Relaxed structures: LiAsF6

In LiAsF6, every Li atom was replaced by Na, K or Cs. Each began in the structure of LiAsF6, and the atoms and the lattice relaxed within its symmetry.

LiAsF6 (R-3), relaxed in WC (SIESTA):
{"group": "R-3", "cell": {"a": 4.855, "c": 13.255}, "sites": [["As", "3a", 0, 0, 0], ["F", "18f", 0.0136, 0.7088, 0.0775], ["Li", "3b", 0, 0, 0.5]]}

NaAsF6 (R-3), relaxed in PBEsol (Quantum ESPRESSO):
{"group": "R-3", "cell": {"a": 5.382, "c": 14.248}, "sites": [["As", "3a", 0, 0, 0], ["F", "18f", 0.0273, 0.2812, 0.0718], ["Na", "3b", 0, 0, 0.5]]}

NaAsF6 (R-3), relaxed in WC (SIESTA):
{"group": "R-3", "cell": {"a": 5.036, "c": 14.271}, "sites": [["As", "3a", 0, 0, 0], ["F", "18f", 0.0247, 0.7258, 0.928], ["Na", "3b", 0, 0, 0.5]]}

KAsF6 (R-3), relaxed in PBEsol (Quantum ESPRESSO):
{"group": "R-3", "cell": {"a": 5.567, "c": 15.314}, "sites": [["As", "3a", 0, 0, 0], ["F", "18f", 0.0291, 0.7559, 0.9331], ["K", "3b", 0, 0, 0.5]]}

KAsF6 (R-3), relaxed in r2SCAN (VASP):
{"group": "R-3", "cell": {"a": 5.304, "c": 14.826}, "sites": [["As", "3a", 0, 0, 0], ["F", "18f", 0.034, 0.4473, 0.5986], ["K", "3b", 0, 0, 0.5]]}

KAsF6 (R-3), relaxed in WC (SIESTA):
{"group": "R-3", "cell": {"a": 5.257, "c": 14.93}, "sites": [["As", "3a", 0, 0, 0], ["F", "18f", 0.0257, 0.4427, 0.5979], ["K", "3b", 0, 0, 0.5]]}

CsAsF6 (R-3m), relaxed in PBEsol (Quantum ESPRESSO) (doubtful):
{"group": "R-3m", "cell": {"a": 5.709, "c": 15.459}, "sites": [["As", "3a", 0, 0, 0], ["Cs", "3b", 0, 0, 0.5], ["F", "18h", 0.0405, 0.5203, 0.6004]]}

CsAsF6 (R-3m), relaxed in r2SCAN (VASP):
{"group": "R-3m", "cell": {"a": 5.642, "c": 15.176}, "sites": [["As", "3a", 0, 0, 0], ["Cs", "3b", 0, 0, 0.5], ["F", "18h", 0.0412, 0.5206, 0.6003]]}

CsAsF6 (R-3m), relaxed in WC (SIESTA):
{"group": "R-3m", "cell": {"a": 5.492, "c": 15.169}, "sites": [["As", "3a", 0, 0, 0], ["Cs", "3b", 0, 0, 0.5], ["F", "18h", 0.028, 0.514, 0.5991]]}
